Relaxed structures: Ba2GaSi3

One point defect at a time was put into Ba2GaSi3: Ga vacancy; Ga interstitial. The perfect cell has 24 atoms. Its lattice was held, and the atoms relaxed.

Ba2GaSi3 (Fmmm), relaxed in r2SCAN:
{"group": "Fmmm", "cell": {"a": 8.32, "b": 10.306, "c": 14.416}, "sites": [["Ba", "8f", 0.25, 0.25, 0.25], ["Ba", "8h", 0, 0.247, 0], ["Ga", "8i", 0, 0, 0.3335], ["Si", "8i", 0, 0, 0.1649], ["Si", "16n", 0.2471, 0, 0.0823]]}

Ba2GaSi3 (Fmmm), relaxed in PBEsol:
{"group": "Fmmm", "cell": {"a": 8.274, "b": 10.057, "c": 14.333}, "sites": [["Ba", "8f", 0.25, 0.25, 0.25], ["Ba", "8h", 0, 0.2465, 0], ["Ga", "8i", 0, 0, 0.3336], ["Si", "8i", 0, 0, 0.1649], ["Si", "16n", 0.2473, 0, 0.0824]]}

Ba2GaSi3 (Fmmm), relaxed in r2SCAN+SOC:
{"group": "Fmmm", "cell": {"a": 8.319, "b": 10.303, "c": 14.416}, "sites": [["Ba", "8f", 0.25, 0.25, 0.25], ["Ba", "8h", 0, 0.247, 0], ["Ga", "8i", 0, 0, 0.3335], ["Si", "8i", 0, 0, 0.1649], ["Si", "16n", 0.2471, 0, 0.0823]]}

A neutral Ga vacancy in Ba2GaSi3 (Fmmm), 24-atom cell, relaxed in r2SCAN:
23
Lattice="-8.3195 0 0 0 -5.1531 -7.2079 0 -5.1531 7.2079" pbc="T T T"
Si -6.298 -5.153 -6.022
Si -2.022 -5.153 -6.022
Ga -4.16 -5.153 -4.826
Si 0 -5.153 -4.789
Si -4.16 -5.153 -2.39
Ga 0 -5.153 -2.405
Si -6.23 -5.153 -1.208
Si -2.09 -5.153 -1.208
Ba 0 -7.789 -0.003
Ba -4.16 -7.736 -0.03
Ba -4.16 -2.57 -0.03
Ba 0 -2.517 -0.003
Si -6.195 -5.153 1.144
Si -2.124 -5.153 1.144
Si -4.16 -5.153 2.366
Ga 0 -5.153 2.42
Ba -6.204 -7.666 3.626
Ba -2.115 -7.666 3.626
Ba -6.204 -2.64 3.626
Ba -2.115 -2.64 3.626
Si 0 -5.153 4.936
Si -6.196 -5.153 6.013
Si -2.123 -5.153 6.013

A neutral Ga vacancy in Ba2GaSi3 (Fmmm), 24-atom cell, relaxed in PBEsol:
23
Lattice="-8.2745 0 0 0 -5.0284 -7.1667 0 -5.0284 7.1667" pbc="T T T"
Si -6.259 -5.028 -6.005
Si -2.015 -5.028 -6.005
Ga -4.137 -5.028 -4.806
Si 0 -5.028 -4.771
Si -4.137 -5.028 -2.381
Ga 0 -5.028 -2.391
Si -6.193 -5.028 -1.194
Si -2.081 -5.028 -1.194
Ba 0 -7.599 -0.001
Ba -4.137 -7.538 -0.033
Ba -4.137 -2.518 -0.033
Ba 0 -2.458 -0.001
Si -6.158 -5.028 1.155
Si -2.116 -5.028 1.155
Si -4.137 -5.028 2.399
Ga 0 -5.028 2.413
Ba -6.169 -7.49 3.606
Ba -2.106 -7.49 3.606
Ba -6.169 -2.567 3.606
Ba -2.106 -2.567 3.606
Si 0 -5.028 4.907
Si -6.141 -5.028 5.956
Si -2.134 -5.028 5.956

A neutral Ga interstitial in Ba2GaSi3 (Fmmm), 24-atom cell, relaxed in r2SCAN:
{"group": "C2/m", "cell": {"a": 14.416, "b": 10.306, "c": 8.32, "beta": 90.0}, "sites": [["Ba", "4g", 0, 0.2481, 0], ["Ba", "4h", 0, 0.2805, 0.5], ["Ba", "8j", 0.25, 0.2466, 0.2514], ["Ga", "2c", 0, 0, 0.5], ["Ga", "4i", 0.0835, 0.5, 0.2455], ["Ga", "4i", 0.0883, 0, 0.7611], ["Si", "4i", 0.084, 0.5, 0.7521], ["Si", "4i", 0.0882, 0, 0.244], ["Si", "4i", 0.1644, 0.5, 0.503], ["Si", "4i", 0.165, 0.5, 0.996], ["Si", "4i", 0.173, 0, 0.4963], ["Si", "4i", 0.1734, 0, 0.0054]]}

A neutral Ga interstitial in Ba2GaSi3 (Fmmm), 24-atom cell, relaxed in PBEsol:
{"group": "C2/m", "cell": {"a": 14.333, "b": 10.057, "c": 8.274, "beta": 90.0}, "sites": [["Ba", "4g", 0, 0.2479, 0], ["Ba", "4h", 0, 0.2818, 0.5], ["Ba", "8j", 0.2499, 0.2539, 0.7486], ["Ga", "2c", 0, 0, 0.5], ["Ga", "4i", 0.0838, 0.5, 0.2452], ["Ga", "4i", 0.0884, 0, 0.7615], ["Si", "4i", 0.084, 0.5, 0.7521], ["Si", "4i", 0.0883, 0, 0.2431], ["Si", "4i", 0.1642, 0.5, 0.5027], ["Si", "4i", 0.1645, 0.5, 0.996], ["Si", "4i", 0.1734, 0, 0.4965], ["Si", "4i", 0.1739, 0, 0.005]]}

A neutral Ga interstitial in Ba2GaSi3 (Fmmm), 24-atom cell, relaxed in r2SCAN+SOC:
{"group": "C2/m", "cell": {"a": 14.416, "b": 10.303, "c": 8.319, "beta": 90.0}, "sites": [["Ba", "4g", 0, 0.2481, 0], ["Ba", "4h", 0, 0.2805, 0.5], ["Ba", "8j", 0.25, 0.2466, 0.2514], ["Ga", "2c", 0, 0, 0.5], ["Ga", "4i", 0.0835, 0.5, 0.2455], ["Ga", "4i", 0.0883, 0, 0.7611], ["Si", "4i", 0.084, 0.5, 0.7521], ["Si", "4i", 0.0882, 0, 0.244], ["Si", "4i", 0.1644, 0.5, 0.503], ["Si", "4i", 0.165, 0.5, 0.996], ["Si", "4i", 0.173, 0, 0.4963], ["Si", "4i", 0.1734, 0, 0.0054]]}
